MnCr4O7 (Cc)

The starting structure is that of CdAl4O7 (C2/c), with Al replaced by Cr, and Cd replaced by Mn.

Method
VASP relaxed the atoms and the lattice in PBE+U, with PBE PAW potentials (O, Cr_pv, Mn_pv), a 520 eV cutoff, Gaussian smearing of 0.05 eV, U = 3.7 eV on Cr d, U = 3.9 eV on Mn d and 3×3×4 k-points along the computed cell's own vectors. r2SCAN was run once at that geometry, with no U, from the same starting spins. Its potential for Cr has the 3p shell in the core. The spins are collinear and spin–orbit coupling is left out, so no moment has an orbital part. An atom's moment is the part within a sphere round it, so the atoms' moments needn't add up to the cell's. In a test, such moments on V to Ni lay typically 0.2 to 0.4 μB from measured ordered moments. In a test, a search of spin orders like the one below ended with antiparallel spins for three in four known antiferromagnets, and with parallel ones for seven in eight ferromagnets.

Computing times, on virtual CPUs of a shared Intel Xeon server
Method | k-points | Work | Runs | Total CPU time
PBE+U (VASP) | 3×3×4 | 1 cell of 24 atoms, relaxed | 34 | 19 h
r2SCAN (VASP) | 3×3×4 | 1 cell of 24 atoms, fixed geometry | 1 | 72 min
A total includes any relaxation, mostly from another method's geometry, and further runs for band edges, spin states, other properties or references, whose cells and meshes can differ.

A machine-learned potential finds that the relaxed structure, once disturbed, distorts and gains about 17 meV per atom or more. The atoms moved far, or the cell changed much in shape, as it relaxed. So its bonds may not be those of the starting structure. The PBE+U formation energy is against the pure elements, each relaxed by the same method but with no U on Cr or Mn. It includes the fitted corrections of Wang et al. (2021) that the Materials Project uses: −0.687 eV for each O, −1.999 eV for each Cr and −1.668 eV for each Mn. In a test on known compounds, such values lay typically 0.05 eV per atom from measured enthalpies, and over 0.18 in one case of ten. It doesn't show whether the crystal is stable against other compounds.

Results
Property | Method and value
Net spin moment of the 24-atom cell | PBE+U gives 0.00 μB, r2SCAN gives 0.00 μB
Formation energy | PBE+U gives −2.023 eV/atom
Volume | PBE+U gives 11.30 Å³ per atom

In PBE+U the state given has antiparallel spins that cancel, and a gap at the computed k-points. Its spins started with sizes of 4 μB on Cr and 5 μB on Mn. The crystal was first relaxed from a start with parallel spins, and two other patterns of signs were then tried at that geometry. The lower lay 10 meV per atom of Cr or Mn below the first state, so it was relaxed in its turn and is the one given. The first had parallel spins, with a net moment of 34.00 μB for this cell. So small a difference leaves the true order open. The relaxation kept the symmetry of the atoms and their starting spins. Any distortions of under 0.02 Å were then averaged out. The crystal started in the space group C2/c and ended in Cc. That change may belong to this one state at 0 K, and need not be seen in a sample.

Structure
The crystal is monoclinic (Cc). Its 24-atom cell in JSON:
{"lattice_angstrom": [[5.3856, -4.2911, -0.3557], [5.3856, 4.2911, -0.3557], [-1.5184, 0.0, 5.9669]], "species": ["O", "O", "O", "O", "O", "O", "O", "O", "O", "O", "O", "O", "O", "O", "Cr", "Cr", "Cr", "Cr", "Cr", "Cr", "Cr", "Cr", "Mn", "Mn"], "fractional": [[0.4661, 0.5629, 0.2995], [0.5629, 0.4661, 0.7995], [0.0878, 0.23, 0.7418], [0.7748, 0.9102, 0.7518], [0.9102, 0.7748, 0.2518], [0.23, 0.0878, 0.2418], [0.8452, 0.2853, 0.1058], [0.6958, 0.1669, 0.3934], [0.1669, 0.6958, 0.8934], [0.2853, 0.8452, 0.6058], [0.8178, 0.5465, 0.5098], [0.4504, 0.1957, 0.9879], [0.1957, 0.4504, 0.4879], [0.5465, 0.8178, 0.0098], [0.9851, 0.276, 0.415], [0.7299, 0.01, 0.088], [0.01, 0.7299, 0.588], [0.276, 0.9851, 0.915], [0.6925, 0.5697, 0.155], [0.4086, 0.2957, 0.307], [0.2957, 0.4086, 0.807], [0.5697, 0.6925, 0.655], [0.2069, 0.7902, 0.245], [0.7902, 0.2069, 0.745]]}

Spin moments in μB, in the same order of atoms:
PBE+U: −0.01 0.01 0.01 −0.03 0.03 −0.01 0.01 −0.04 0.04 −0.01 −0.03 0.03 −0.03 0.03 2.90 −2.95 2.95 −2.90 −2.92 2.91 −2.91 2.92 4.52 −4.52
r2SCAN: 0.00 0.00 −0.01 −0.04 0.04 0.01 0.00 −0.04 0.04 0.00 −0.01 0.02 −0.02 0.01 2.80 −2.87 2.87 −2.80 −2.83 2.82 −2.81 2.83 4.36 −4.36